Relaxed structures: HfPdNiAl

In HfPdNiAl, every Pd atom was replaced by Cu, Zn or Ag. Each began in the structure of HfPdNiAl, and the atoms and the lattice relaxed within its symmetry.

HfPdNiAl (P63mc), relaxed in SOGGA (VASP):
{"group": "P6_3mc", "cell": {"a": 4.145, "c": 8.169}, "sites": [["Al", "2a", 0, 0, 0.264], ["Hf", "2b", "1/3", "2/3", 0.0006], ["Ni", "2b", "1/3", "2/3", 0.3348], ["Pd", "2b", "1/3", "2/3", 0.6633]]}

HfPdNiAl (P63mc), relaxed in AM05 (VASP):
{"group": "P6_3mc", "cell": {"a": 4.15, "c": 8.183}, "sites": [["Al", "2a", 0, 0, 0.2642], ["Hf", "2b", "1/3", "2/3", 0.0006], ["Ni", "2b", "1/3", "2/3", 0.3348], ["Pd", "2b", "1/3", "2/3", 0.6632]]}

HfPdNiAl (P63mc), relaxed in r2SCAN+SOC (our DFT code):
{"group": "P6_3mc", "cell": {"a": 4.159, "c": 8.294}, "sites": [["Al", "2a", 0, 0, 0.2644], ["Hf", "2b", "1/3", "2/3", 0.9997], ["Ni", "2b", "1/3", "2/3", 0.3351], ["Pd", "2b", "1/3", "2/3", 0.6635]]}

HfPdNiAl (P63mc), relaxed in HSE12s (our DFT code):
{"group": "P6_3mc", "cell": {"a": 4.151, "c": 8.321}, "sites": [["Al", "2a", 0, 0, 0.2629], ["Hf", "2b", "1/3", "2/3", 0.0004], ["Ni", "2b", "1/3", "2/3", 0.3338], ["Pd", "2b", "1/3", "2/3", 0.6656]]}

HfCuNiAl (P63mc), relaxed in PBEsol (our DFT code):
{"group": "P6_3mc", "cell": {"a": 4.114, "c": 7.864}, "sites": [["Al", "2a", 0, 0, 0.2633], ["Cu", "2b", "1/3", "2/3", 0.6643], ["Hf", "2b", "1/3", "2/3", 0.9997], ["Ni", "2b", "1/3", "2/3", 0.3354]]}

HfCuNiAl (P63mc), relaxed in SOGGA (VASP):
{"group": "P6_3mc", "cell": {"a": 4.107, "c": 7.832}, "sites": [["Al", "2a", 0, 0, 0.263], ["Cu", "2b", "1/3", "2/3", 0.6643], ["Hf", "2b", "1/3", "2/3", 0.9999], ["Ni", "2b", "1/3", "2/3", 0.3355]]}

HfCuNiAl (P63mc), relaxed in AM05 (VASP):
{"group": "P6_3mc", "cell": {"a": 4.113, "c": 7.843}, "sites": [["Al", "2a", 0, 0, 0.2632], ["Cu", "2b", "1/3", "2/3", 0.6642], ["Hf", "2b", "1/3", "2/3", 0.9999], ["Ni", "2b", "1/3", "2/3", 0.3355]]}

HfCuNiAl (P63mc), relaxed in r2SCAN+SOC (our DFT code):
{"group": "P6_3mc", "cell": {"a": 4.122, "c": 7.917}, "sites": [["Al", "2a", 0, 0, 0.2637], ["Cu", "2b", "1/3", "2/3", 0.6648], ["Hf", "2b", "1/3", "2/3", 0.9994], ["Ni", "2b", "1/3", "2/3", 0.3349]]}

HfCuNiAl (P63mc), relaxed in HSE06 (our DFT code):
{"group": "P6_3mc", "cell": {"a": 4.14, "c": 7.939}, "sites": [["Al", "2a", 0, 0, 0.2656], ["Cu", "2b", "1/3", "2/3", 0.6647], ["Hf", "2b", "1/3", "2/3", 0.9988], ["Ni", "2b", "1/3", "2/3", 0.3335]]}

HfCuNiAl (P63mc), relaxed in HSE12s (our DFT code):
{"group": "P6_3mc", "cell": {"a": 4.138, "c": 7.948}, "sites": [["Al", "2a", 0, 0, 0.2662], ["Cu", "2b", "1/3", "2/3", 0.6648], ["Hf", "2b", "1/3", "2/3", 0.999], ["Ni", "2b", "1/3", "2/3", 0.3326]]}

HfZnNiAl (P63mc), relaxed in PBEsol (our DFT code):
{"group": "P6_3mc", "cell": {"a": 4.186, "c": 7.871}, "sites": [["Al", "2a", 0, 0, 0.2756], ["Hf", "2b", "1/3", "2/3", 0.9973], ["Ni", "2b", "1/3", "2/3", 0.3343], ["Zn", "2b", "1/3", "2/3", 0.6554]]}

HfZnNiAl (P63mc), relaxed in SOGGA (VASP):
{"group": "P6_3mc", "cell": {"a": 4.178, "c": 7.844}, "sites": [["Al", "2a", 0, 0, 0.2749], ["Hf", "2b", "1/3", "2/3", 0.9977], ["Ni", "2b", "1/3", "2/3", 0.3344], ["Zn", "2b", "1/3", "2/3", 0.6557]]}

HfZnNiAl (P63mc), relaxed in AM05 (VASP):
{"group": "P6_3mc", "cell": {"a": 4.184, "c": 7.855}, "sites": [["Al", "2a", 0, 0, 0.2752], ["Hf", "2b", "1/3", "2/3", 0.9977], ["Ni", "2b", "1/3", "2/3", 0.3343], ["Zn", "2b", "1/3", "2/3", 0.6556]]}

HfZnNiAl (P63mc), relaxed in r2SCAN+SOC (our DFT code):
{"group": "P6_3mc", "cell": {"a": 4.194, "c": 7.924}, "sites": [["Al", "2a", 0, 0, 0.2751], ["Hf", "2b", "1/3", "2/3", 0.9972], ["Ni", "2b", "1/3", "2/3", 0.3342], ["Zn", "2b", "1/3", "2/3", 0.6562]]}

HfZnNiAl (P63mc), relaxed in HSE06 (our DFT code):
{"group": "P6_3mc", "cell": {"a": 4.214, "c": 7.951}, "sites": [["Al", "2a", 0, 0, 0.2776], ["Hf", "2b", "1/3", "2/3", 0.9967], ["Ni", "2b", "1/3", "2/3", 0.3331], ["Zn", "2b", "1/3", "2/3", 0.6553]]}

HfZnNiAl (P63mc), relaxed in HSE12s (our DFT code):
{"group": "P6_3mc", "cell": {"a": 4.212, "c": 7.959}, "sites": [["Al", "2a", 0, 0, 0.2777], ["Hf", "2b", "1/3", "2/3", 0.9967], ["Ni", "2b", "1/3", "2/3", 0.3329], ["Zn", "2b", "1/3", "2/3", 0.6553]]}

HfAgNiAl (P63mc), relaxed in PBEsol (our DFT code):
{"group": "P6_3mc", "cell": {"a": 4.229, "c": 8.219}, "sites": [["Ag", "2b", "1/3", "2/3", 0.6581], ["Al", "2a", 0, 0, 0.28], ["Hf", "2b", "1/3", "2/3", 0.9937], ["Ni", "2b", "1/3", "2/3", 0.3308]]}

HfAgNiAl (P63mc), relaxed in SOGGA (VASP):
{"group": "P6_3mc", "cell": {"a": 4.219, "c": 8.173}, "sites": [["Ag", "2b", "1/3", "2/3", 0.6583], ["Al", "2a", 0, 0, 0.2792], ["Hf", "2b", "1/3", "2/3", 0.9945], ["Ni", "2b", "1/3", "2/3", 0.3307]]}

HfAgNiAl (P63mc), relaxed in AM05 (VASP):
{"group": "P6_3mc", "cell": {"a": 4.225, "c": 8.189}, "sites": [["Ag", "2b", "1/3", "2/3", 0.6581], ["Al", "2a", 0, 0, 0.2797], ["Hf", "2b", "1/3", "2/3", 0.9943], ["Ni", "2b", "1/3", "2/3", 0.3307]]}

HfAgNiAl (P63mc), relaxed in r2SCAN+SOC (our DFT code):
{"group": "P6_3mc", "cell": {"a": 4.241, "c": 8.29}, "sites": [["Ag", "2b", "1/3", "2/3", 0.658], ["Al", "2a", 0, 0, 0.2811], ["Hf", "2b", "1/3", "2/3", 0.9926], ["Ni", "2b", "1/3", "2/3", 0.331]]}

HfAgNiAl (P63mc), relaxed in HSE06 (our DFT code):
{"group": "P6_3mc", "cell": {"a": 4.256, "c": 8.286}, "sites": [["Ag", "2b", "1/3", "2/3", 0.6589], ["Al", "2a", 0, 0, 0.2803], ["Hf", "2b", "1/3", "2/3", 0.9935], ["Ni", "2b", "1/3", "2/3", 0.3299]]}

HfAgNiAl (P63mc), relaxed in HSE12s (our DFT code):
{"group": "P6_3mc", "cell": {"a": 4.253, "c": 8.291}, "sites": [["Ag", "2b", "1/3", "2/3", 0.659], ["Al", "2a", 0, 0, 0.2806], ["Hf", "2b", "1/3", "2/3", 0.9939], ["Ni", "2b", "1/3", "2/3", 0.3292]]}

HfAgNiAl (P63mc), held on the lattice of HfPdNiAl, relaxed in r2SCAN (our DFT code):
{"group": "P6_3mc", "cell": {"a": 4.16, "c": 8.299}, "sites": [["Ag", "2b", "1/3", "2/3", 0.6581], ["Al", "2a", 0, 0, 0.2806], ["Hf", "2b", "1/3", "2/3", 0.9918], ["Ni", "2b", "1/3", "2/3", 0.3321]]}

HfAgNiAl (P63mc), held on the lattice of HfPdNiAl, relaxed in PBEsol (our DFT code):
{"group": "P6_3mc", "cell": {"a": 4.152, "c": 8.218}, "sites": [["Ag", "2b", "1/3", "2/3", 0.6582], ["Al", "2a", 0, 0, 0.2797], ["Hf", "2b", "1/3", "2/3", 0.993], ["Ni", "2b", "1/3", "2/3", 0.3318]]}

HfAgNiAl (P63mc), held on the lattice of HfPdNiAl, relaxed in SOGGA (VASP):
{"group": "P6_3mc", "cell": {"a": 4.145, "c": 8.17}, "sites": [["Ag", "2b", "1/3", "2/3", 0.6583], ["Al", "2a", 0, 0, 0.279], ["Hf", "2b", "1/3", "2/3", 0.9939], ["Ni", "2b", "1/3", "2/3", 0.3315]]}

HfAgNiAl (P63mc), held on the lattice of HfPdNiAl, relaxed in AM05 (VASP):
{"group": "P6_3mc", "cell": {"a": 4.15, "c": 8.183}, "sites": [["Ag", "2b", "1/3", "2/3", 0.6581], ["Al", "2a", 0, 0, 0.2794], ["Hf", "2b", "1/3", "2/3", 0.9936], ["Ni", "2b", "1/3", "2/3", 0.3316]]}

HfAgNiAl (P63mc), held on the lattice of HfPdNiAl, relaxed in r2SCAN+SOC (our DFT code):
{"group": "P6_3mc", "cell": {"a": 4.159, "c": 8.294}, "sites": [["Ag", "2b", "1/3", "2/3", 0.6581], ["Al", "2a", 0, 0, 0.2806], ["Hf", "2b", "1/3", "2/3", 0.9919], ["Ni", "2b", "1/3", "2/3", 0.3321]]}

HfAgNiAl (P63mc), held on the lattice of HfPdNiAl, relaxed in HSE06 (our DFT code):
{"group": "P6_3mc", "cell": {"a": 4.155, "c": 8.336}, "sites": [["Ag", "2b", "1/3", "2/3", 0.6591], ["Al", "2a", 0, 0, 0.2801], ["Hf", "2b", "1/3", "2/3", 0.9921], ["Ni", "2b", "1/3", "2/3", 0.3314]]}

HfAgNiAl (P63mc), held on the lattice of HfPdNiAl, relaxed in HSE12s (our DFT code):
{"group": "P6_3mc", "cell": {"a": 4.151, "c": 8.321}, "sites": [["Ag", "2b", "1/3", "2/3", 0.6592], ["Al", "2a", 0, 0, 0.2803], ["Hf", "2b", "1/3", "2/3", 0.9925], ["Ni", "2b", "1/3", "2/3", 0.3307]]}
